Relaxed structures: Hg2Zn4S3Se3

In Hg2Zn4S3Se3, one S atom in 6 (site 2 of 3) was replaced by P, Cl or Bi. All runs used one cell of 24 atoms, in which the atoms and the lattice relaxed.

Hg2Zn4S3Se3 (P1), relaxed in HSE06:
24
Lattice="-0.0037 4.0193 6.6269 0.0039 4.0195 -6.627 -10.5313 -2.01 0.006" pbc="T T T"
Se -7.961 2.009 -5.674
Hg -4.663 4.018 -3.412
Zn -8.112 2.01 -3.227
Zn -1.249 2.01 -3.24
Se -9.388 0 -2.585
Se -9.388 4.02 -2.585
S -5.91 2.009 -2.407
S -2.262 4.019 -2.435
Zn -2.436 0 -0.07
Zn -5.737 2.01 -0.062
Zn -2.435 4.019 -0.07
Zn -5.737 6.029 -0.062
Hg -9.411 -0.001 0.053
Hg -9.411 4.019 0.053
S -4.671 0 0.66
S -4.67 4.019 0.66
Se -1.377 2.01 0.898
Se -1.376 6.029 0.898
Se -7.964 2.009 0.953
Hg -4.666 4.018 3.215
Zn -8.116 2.01 3.399
Zn -1.252 2.01 3.387
S -5.914 2.009 4.219
S -2.266 4.019 4.192

P substituting for S (site 2 of 3) in Hg2Zn4S3Se3 (P1), 1 in 6, relaxed in r2SCAN:
24
Lattice="-0.0144 3.9264 6.6454 0.015 3.9259 -6.645 -10.5993 -1.9639 0.0232" pbc="T T T"
Se -7.957 1.962 -5.7
Hg -4.751 3.722 -3.395
Zn -8.171 1.966 -3.257
Zn -1.275 1.954 -3.241
Se -9.483 -0.003 -2.601
Se -9.489 3.93 -2.604
S -2.272 3.933 -2.441
P -6.074 1.965 -2.302
Zn -2.436 -0.005 -0.096
Zn -2.437 3.93 -0.098
Zn -5.729 5.89 -0.083
Hg -9.472 0.028 0.036
Zn -5.727 1.961 -0.014
Hg -9.474 3.898 0.031
S -4.638 -0.008 0.678
S -4.64 3.932 0.675
Se -1.358 1.964 0.899
Se -1.354 5.887 0.913
Se -7.96 1.964 1.034
Hg -4.783 4.127 3.243
Zn -1.298 1.971 3.381
Zn -8.147 1.961 3.467
S -5.95 1.961 4.232
S -2.304 3.919 4.207

P substituting for S (site 2 of 3) in Hg2Zn4S3Se3 (P1), 1 in 6, relaxed in PBEsol:
24
Lattice="-0.013 3.898 6.5985 0.0135 3.8978 -6.5984 -10.5268 -1.9495 0.021" pbc="T T T"
Se -7.908 1.948 -5.666
Hg -4.706 3.705 -3.364
Zn -1.273 1.939 -3.223
Zn -8.115 1.952 -3.237
Se -9.423 -0.003 -2.586
Se -9.428 3.902 -2.587
S -2.265 3.905 -2.429
P -6.03 1.952 -2.289
Zn -2.425 -0.005 -0.096
Zn -2.426 3.903 -0.099
Zn -5.689 5.847 -0.084
Hg -9.404 0.029 0.029
Zn -5.686 1.946 -0.013
Hg -9.405 3.869 0.028
S -4.61 -0.009 0.684
S -4.612 3.904 0.68
Se -1.345 1.95 0.888
Se -1.341 5.845 0.902
Se -7.908 1.949 1.024
Hg -4.738 4.088 3.227
Zn -8.085 1.947 3.446
Zn -1.291 1.958 3.352
S -5.898 1.946 4.195
S -2.298 3.89 4.173

Cl substituting for S (site 2 of 3) in Hg2Zn4S3Se3 (P1), 1 in 6, relaxed in r2SCAN:
24
Lattice="-0.0021 3.9811 6.6805 0.0011 3.9806 -6.6802 -10.6571 -1.989 0.0023" pbc="T T T"
Se -8.021 2.012 -5.702
Hg -4.534 3.944 -3.529
Zn -8.436 1.996 -3.313
Zn -1.253 2.023 -3.254
Se -9.537 -0.032 -2.595
Se -9.496 4.042 -2.589
S -2.121 4.01 -2.357
Cl -6.274 1.871 -2.303
Zn -2.469 0.032 -0.099
Zn -5.818 6.005 -0.116
Zn -2.423 3.993 -0.044
Hg -9.549 0.014 0.06
Zn -5.842 2.004 0.062
Hg -9.583 4.031 0.071
S -4.718 0.021 0.482
S -4.707 3.996 0.582
Se -1.42 6.015 0.944
Se -8.077 2.028 0.979
Se -1.394 1.992 0.953
Hg -4.568 3.719 3.138
Zn -8.179 2.02 3.41
Zn -1.213 2.01 3.444
S -6.018 1.96 4.242
S -2.245 4.005 4.227

Cl substituting for S (site 2 of 3) in Hg2Zn4S3Se3 (P1), 1 in 6, relaxed in PBEsol:
24
Lattice="-0.0035 3.9694 6.6081 0.0026 3.9701 -6.6085 -10.5832 -1.9836 0.0048" pbc="T T T"
Se -7.971 1.99 -5.651
Hg -4.525 4.095 -3.466
Zn -8.352 1.983 -3.269
Zn -1.236 1.984 -3.23
Se -9.454 -0.036 -2.569
Se -9.442 4.006 -2.562
S -2.176 3.973 -2.399
Cl -6.155 1.972 -2.313
Zn -2.442 0.011 -0.071
Zn -2.431 3.967 -0.074
Zn -5.772 5.954 -0.095
Hg -9.493 -0.012 0.07
Zn -5.787 1.984 0.069
Hg -9.501 3.995 0.079
S -4.686 -0.004 0.565
S -4.68 3.972 0.56
Se -1.396 1.987 0.928
Se -1.407 5.962 0.915
Se -8.022 1.992 0.954
Hg -4.538 3.814 3.13
Zn -8.138 1.986 3.373
Zn -1.223 2 3.401
S -5.977 1.977 4.194
S -2.204 3.982 4.209

Cl substituting for S (site 2 of 3) in Hg2Zn4S3Se3 (P1), 1 in 6, relaxed in HSE06:
24
Lattice="-0.0031 4.018 6.7017 0.0049 4.0123 -6.6983 -10.6874 -2.0099 0.0053" pbc="T T T"
Se -8.069 2.015 -5.731
Hg -4.572 4.001 -3.502
Zn -8.462 2.006 -3.319
Zn -1.258 2.033 -3.275
Se -9.563 -0.035 -2.589
Se -9.512 4.073 -2.585
S -2.145 4.037 -2.386
Cl -6.279 1.879 -2.311
Zn -2.475 0.026 -0.096
Zn -2.425 4.022 -0.052
Zn -5.831 6.064 -0.098
Hg -9.563 0.007 0.064
Zn -5.86 2.014 0.072
Hg -9.592 4.049 0.069
S -4.731 0.021 0.529
S -4.724 4.027 0.61
Se -1.38 2.005 0.937
Se -1.402 6.058 0.928
Se -8.12 2.035 0.976
Hg -4.575 3.772 3.155
Zn -8.199 2.041 3.426
Zn -1.213 2.022 3.446
S -2.264 4.034 4.229
S -6.012 2.009 4.252

Bi substituting for S (site 2 of 3) in Hg2Zn4S3Se3 (P1), 1 in 6, relaxed in r2SCAN:
24
Lattice="0.0208 3.9549 6.7253 -0.0191 3.9332 -6.7125 -10.801 -1.9745 -0.035" pbc="T T T"
Zn -8.733 1.963 -3.603
Hg -4.604 3.712 -3.452
Zn -1.321 1.93 -3.307
Se -9.746 -0.051 -2.7
Se -9.749 3.98 -2.698
S -2.224 3.957 -2.46
Bi -6.441 2.024 -2.271
Zn -2.445 -0.002 -0.107
Zn -2.452 3.953 -0.099
Zn -5.831 5.914 -0.118
Hg -9.648 0.093 -0.047
Hg -9.652 3.858 -0.042
Zn -5.755 1.986 0.303
S -4.668 -0.033 0.655
S -4.663 3.992 0.684
Se -8.16 5.917 0.779
Se -1.36 1.98 0.89
Se -1.351 5.914 0.914
Se -8.105 1.974 1.061
Hg -4.743 4.102 3.299
Zn -1.294 2.019 3.384
Zn -8.273 1.972 3.501
S -6.06 1.937 4.262
S -2.303 3.935 4.261

Bi substituting for S (site 2 of 3) in Hg2Zn4S3Se3 (P1), 1 in 6, relaxed in PBEsol:
24
Lattice="0.0234 3.9218 6.6738 -0.0214 3.9009 -6.6614 -10.7242 -1.9586 -0.0388" pbc="T T T"
Zn -8.688 1.948 -3.6
Hg -4.573 3.673 -3.428
Zn -1.321 1.911 -3.288
Se -9.682 -0.054 -2.684
Se -9.69 3.95 -2.682
S -2.22 3.922 -2.447
Bi -6.432 2.026 -2.233
Zn -2.421 -0.003 -0.111
Hg -9.571 0.097 -0.055
Hg -9.571 3.813 -0.05
Zn -2.433 3.92 -0.101
Zn -5.778 5.863 -0.123
Zn -5.695 1.97 0.311
S -4.626 -0.04 0.66
S -4.623 3.967 0.701
Se -8.098 5.866 0.748
Se -1.339 1.963 0.877
Se -1.326 5.864 0.9
Se -8.04 1.953 1.053
Hg -4.724 4.081 3.289
Zn -1.297 2.004 3.353
Zn -8.205 1.953 3.483
S -5.996 1.914 4.214
S -2.307 3.904 4.222

Bi substituting for S (site 2 of 3) in Hg2Zn4S3Se3 (P1), 1 in 6, relaxed in HSE06:
24
Lattice="0.0227 3.9669 6.7548 -0.0232 3.9637 -6.7529 -10.8266 -1.982 -0.0373" pbc="T T T"
Zn -8.709 1.983 -3.621
Hg -4.646 3.814 -3.473
Zn -1.315 1.952 -3.331
Se -9.762 -0.027 -2.698
Se -9.756 3.994 -2.696
S -2.258 3.983 -2.489
Bi -6.41 1.999 -2.303
Zn -2.455 -0.004 -0.096
Zn -2.466 3.972 -0.106
Zn -5.864 5.952 -0.112
Hg -9.676 0.087 -0.048
Hg -9.68 3.888 -0.044
Zn -5.805 1.984 0.278
S -4.69 -0.037 0.687
S -4.696 4.008 0.687
Se -8.211 5.952 0.754
Se -1.359 1.992 0.888
Se -1.351 5.942 0.903
Se -8.169 1.986 1.05
Hg -4.692 4.08 3.279
Zn -1.274 2.016 3.4
Zn -8.315 1.984 3.498
S -6.058 1.97 4.269
S -2.298 3.95 4.277
